Au2In2PdSb (R3m)

Au2In2PdSb was built from Au2In2SnSb (R3m; itself made from AuIn2 by substitution) by replacing Sn by Pd.

The geometry is from r2SCAN (our DFT code, 500 eV cutoff) under symmetry constraints. Values from PBEsol (our DFT code) and the machine-learned potential PET-OMat-S follow a separate relaxation.

Computing times, on virtual CPUs of a shared AMD EPYC server
Method | k-points | One run
r2SCAN (our DFT code) | 9×9×9 | 2 min on 1 CPU
r2SCAN (VASP) | 9×9×9 | not given
PBEsol (our DFT code) | 9×9×9 | 76 s on 1 CPU
r2SCAN+SOC (our DFT code) | 9×9×9 | 2.6 min on 2 CPUs
HSE06 (our DFT code) | 7×7×7 | 89 s on 6 CPUs
HSE03 (our DFT code) | 7×7×7 | 95 s on 6 CPUs
PET-OMat-S | n/a | under 1 s on 1 CPU
One run is the wall time to compute the 6-atom cell from scratch, at fixed geometry with those k-points, plus any analysis of its bands, orbitals and charges, which differs between methods.

A machine-learned potential finds that this structure, once disturbed, distorts and gains at least 38 meV per atom. The density of states is a broadened average over interpolated bands, and can be 20% or more from the value at the Fermi level itself.

Formation energy (eV/atom): r2SCAN gives −0.185, PBEsol gives −0.150, PET-OMat-S gives −0.163
Volume per atom (Å³): r2SCAN gives 22.64, PBEsol gives 22.11, PET-OMat-S gives 23.58
Density of states at E_F (states/eV per atom): r2SCAN gives 0.40, PBEsol gives 0.42

It has no band gap in r2SCAN. It has none in HSE06 or HSE03 either.

At 0 K, PET-OMat-S finds a vibration that is very soft or unstable.

data_Au2In2PdSb
_symmetry_space_group_name_H-M 'R3m'
_symmetry_Int_Tables_number 160
_cell_length_a 4.549
_cell_length_b 4.549
_cell_length_c 22.738
_cell_angle_alpha 90
_cell_angle_beta 90
_cell_angle_gamma 120
loop_
_atom_site_label
_atom_site_fract_x
_atom_site_fract_y
_atom_site_fract_z
In1 0 0 0.1143
In2 0 0 0.8708
Pd1 0 0 0.3816
Sb1 0 0 0.6347
Au1 0 0 0.9949
Au2 0 0 0.5037